Tetragonal In4Al4PNAs6 from first principles

In4Al4PNAs6 was built from In2Al2PAs3 (P-4m2; itself made from InAs by substitution) by replacing 50% of the P by N in an ordered pattern.

How was it computed?
The geometry is from r2SCAN (VASP, 520 eV cutoff) under symmetry constraints. Single-point runs followed with G0W0@HSE06 (VASP).

Computing times, on virtual CPUs of a shared Intel Xeon server
Method | k-points | One run
r2SCAN (VASP) | 5×5×5 | not given
r2SCAN (GPAW) | 5×5×5 | 79 min on 8 CPUs
mBJ (VASP) | 5×5×5 | not given
TM (VASP) | 5×5×5 | not given
HSE06 (VASP) | 3×3×3 | not given
G0W0@HSE06 (VASP) | 2×2×2 | not given
evGW0@r2SCAN (VASP) | 2×2×2 | not given
One run is the wall time to compute the 16-atom cell from scratch, at fixed geometry with those k-points, plus any analysis of its bands, orbitals and charges, which differs between methods.

The G0W0@HSE06 gap is rough, as its basis and k-mesh aren't fully converged. The formation energy's elemental references include orthorhombic P.

Where are the atoms?
The crystal is tetragonal (I-42m). Its primitive cell in extended XYZ format, in Å:
16
Lattice="-4.0457 4.0457 0 -4.0457 -4.0457 0 4.0457 0 11.433" pbc="T T T"
Al -6 0 4.307
Al -2.091 0 4.307
Al 0 1.955 7.126
Al 0 -1.955 7.126
N 0 0 0
P -4.046 0 0
As -2.023 -2.023 2.924
As -2.023 2.023 2.924
As 0 0 5.636
As -4.046 0 5.797
As -2.023 -2.023 8.509
As -2.023 2.023 8.509
In -4.046 -2.229 1.288
In -4.046 2.229 1.288
In 2.229 0 10.145
In -2.229 0 10.145

What does the calculation predict?
Property | Method and value
Band gap (eV) | r2SCAN gives 0.70, G0W0@HSE06 gives 1.17
Formation energy (eV/atom) | r2SCAN gives −0.425
Volume per atom (Å³) | r2SCAN gives 23.39
Harmonic-mean electron mass (m_e) | r2SCAN gives 0.086

In r2SCAN the gap is direct in this ordered cell; the valence edge is mainly As p. The self-consistent evGW0@r2SCAN in the program VASP gives a band gap of 1.04 eV. The machine-learned potential PET-OMat-S+D3(BJ) disagrees on the formation energy, giving −0.235 eV/atom. PBEsol in the program VASP disagrees on the formation energy, giving −0.248 eV/atom. The tight-binding model GFN1-xTB has no result, as it failed a test of convergence.

What is known of its stability?
At 0 K, the machine-learned potential PET-OMat-S+D3(BJ) finds no imaginary vibration in a supercell of 64 atoms. Its r2SCAN energy of mixing from In2Al2PAs3 and In2Al2NAs3 in the P-4m2 structure is −6 meV/atom.